Relaxed structures: Mo2C

In Mo2C, one Mo atom in 18 was replaced by Mn or Nb. All runs used one cell of 27 atoms, in which the atoms and the lattice relaxed.

Mo2C (P-31m), relaxed in PBEsol:
{"group": "P-31m", "cell": {"a": 5.183, "c": 4.729}, "sites": [["C", "1a", 0, 0, 0], ["C", "2d", "1/3", "2/3", 0.5], ["Mo", "6k", 0, 0.3335, 0.2485]]}

Mn substituting for Mo in Mo2C (P-31m), 1 in 18, spin-polarized, relaxed in PBEsol:
27
Lattice="5.1705 0 -4.7308 2.5678 -4.4759 4.7116 -2.5678 -4.4759 -4.7116" pbc="T T T"
Mo 3.475 -5.984 -5.884
Mo 0.889 -4.476 -5.912
Mo 3.475 -2.967 -5.884
C 2.597 -4.476 -4.729
C -2.485 -4.476 -4.646
Mo 4.303 -7.463 -3.562
Mo 1.719 -5.976 -3.552
Mo 1.719 -2.976 -3.552
Mo 4.303 -1.489 -3.562
Mn -0.844 -4.476 -3.53
Mo 4.304 -4.476 -3.546
C 2.574 -7.458 -2.36
C 5.163 -5.971 -2.367
C -0.031 -5.936 -2.409
C -0.031 -3.015 -2.409
C 5.163 -2.981 -2.367
C 2.574 -1.494 -2.36
Mo 0.854 -7.455 -1.16
Mo 3.439 -5.972 -1.174
Mo 0.863 -4.476 -1.213
Mo 6.047 -4.476 -1.19
Mo 3.439 -2.979 -1.174
Mo 0.854 -1.497 -1.16
C 2.565 -4.476 -0.015
Mo 1.714 -5.97 1.17
Mo 4.291 -4.476 1.166
Mo 1.714 -2.982 1.17

Mn substituting for Mo in Mo2C (P-31m), 1 in 18, spin-polarized, relaxed in HSE06 (doubtful):
27
Lattice="5.1656 0 -4.7304 2.5918 -4.4804 4.7401 -2.5918 -4.4804 -4.7401" pbc="T T T"
C 2.559 -4.48 -9.451
Mo 0.919 -4.48 -5.973
Mo 3.485 -6.021 -5.873
Mo 3.485 -2.94 -5.873
C 2.591 -4.48 -4.745
Mo 4.267 -7.443 -3.594
Mo 1.716 -6.002 -3.552
Mn -0.843 -4.48 -3.6
Mo 1.716 -2.959 -3.552
Mo 4.267 -1.517 -3.594
Mo 4.287 -4.48 -3.548
C -0.005 -6.001 -2.375
C 5.149 -5.995 -2.365
C -0.005 -2.959 -2.375
C 5.149 -2.966 -2.365
C 2.572 -7.477 -2.337
C 2.572 -1.484 -2.337
Mo 0.846 -7.473 -1.167
Mo 3.447 -5.998 -1.153
Mo 0.886 -4.48 -1.221
Mo 6.04 -4.48 -1.213
Mo 3.447 -2.963 -1.153
Mo 0.846 -1.488 -1.167
C 2.578 -4.48 -0.025
Mo 1.73 -5.943 1.218
Mo 4.294 -4.48 1.206
Mo 1.73 -3.018 1.218

Nb substituting for Mo in Mo2C (P-31m), 1 in 18, relaxed in PBEsol:
27
Lattice="5.1826 0 -4.7299 2.6085 -4.4938 4.7488 -2.6085 -4.4938 -4.7488" pbc="T T T"
Mo 3.458 -6.005 -5.904
Mo 0.862 -4.494 -5.919
Mo 3.458 -2.983 -5.904
C 2.597 -4.494 -4.745
Mo 4.296 -7.469 -3.57
Mo 1.738 -6.002 -3.559
Nb -0.858 -4.494 -3.594
Mo 4.317 -4.494 -3.553
Mo 1.738 -2.986 -3.559
Mo 4.296 -1.519 -3.57
C 0.011 -6.007 -2.363
C 5.181 -5.997 -2.361
C 0.011 -2.98 -2.363
C 5.181 -2.99 -2.361
C 2.591 -7.495 -2.35
C 2.591 -1.492 -2.35
Mo 0.852 -7.489 -1.185
Mo 3.462 -6.004 -1.161
Mo 0.869 -4.494 -1.178
Mo 6.049 -4.494 -1.174
Mo 3.462 -2.984 -1.161
Mo 0.852 -1.499 -1.185
C 2.604 -4.494 -0.003
C 7.747 -4.494 0.005
Mo 1.738 -5.973 1.198
Mo 4.327 -4.494 1.2
Mo 1.738 -3.015 1.198

Nb substituting for Mo in Mo2C (P-31m), 1 in 18, relaxed in HSE06:
27
Lattice="5.1806 0 -4.7189 2.6078 -4.4925 4.7382 -2.6078 -4.4925 -4.7382" pbc="T T T"
Mo 3.463 -6.007 -5.887
Mo 0.856 -4.492 -5.898
Mo 3.463 -2.978 -5.887
C 2.598 -4.492 -4.739
Mo 4.286 -7.457 -3.566
Mo 1.738 -6.006 -3.555
Nb -0.856 -4.492 -3.593
Mo 1.738 -2.979 -3.555
Mo 4.286 -1.528 -3.566
Mo 4.314 -4.492 -3.541
C 0.013 -6.008 -2.363
C 5.179 -5.997 -2.353
C 0.013 -2.977 -2.363
C 5.179 -2.988 -2.353
C 2.588 -7.494 -2.339
C 2.588 -1.491 -2.339
Mo 0.849 -7.479 -1.184
Mo 3.463 -6.004 -1.154
Mo 0.869 -4.492 -1.18
Mo 6.055 -4.492 -1.172
Mo 3.463 -2.981 -1.154
Mo 0.849 -1.506 -1.184
C 2.602 -4.492 -0.007
C 7.74 -4.492 0.008
Mo 1.736 -5.966 1.198
Mo 4.326 -4.492 1.201
Mo 1.736 -3.019 1.198
